Relaxed structures: W3MoSe2Te6

In W3MoSe2Te6, every Mo atom was replaced by V or Nb. Each began in the structure of W3MoSe2Te6, and the atoms and the lattice relaxed within its symmetry.

W3MoSe2Te6 (Pm), relaxed in PBE+D3(BJ) (VASP):
{"group": "Pm", "cell": {"a": 6.251, "b": 3.413, "c": 13.346, "beta": 90.07}, "sites": [["Mo", "1b", 0.9964, 0.5, 0.519], ["Se", "1a", 0.8916, 0, 0.6499], ["Se", "1b", 0.1071, 0.5, 0.1506], ["Te", "1a", 0.2469, 0, 0.3987], ["Te", "1a", 0.2605, 0, 0.853], ["Te", "1a", 0.6102, 0, 0.1216], ["Te", "1b", 0.3904, 0.5, 0.6216], ["Te", "1b", 0.7392, 0.5, 0.3543], ["Te", "1b", 0.7532, 0.5, 0.8983], ["W", "1a", 0.0049, 0, 0.0187], ["W", "1a", 0.6379, 0, 0.5027], ["W", "1b", 0.3616, 0.5, 0.0021]]}
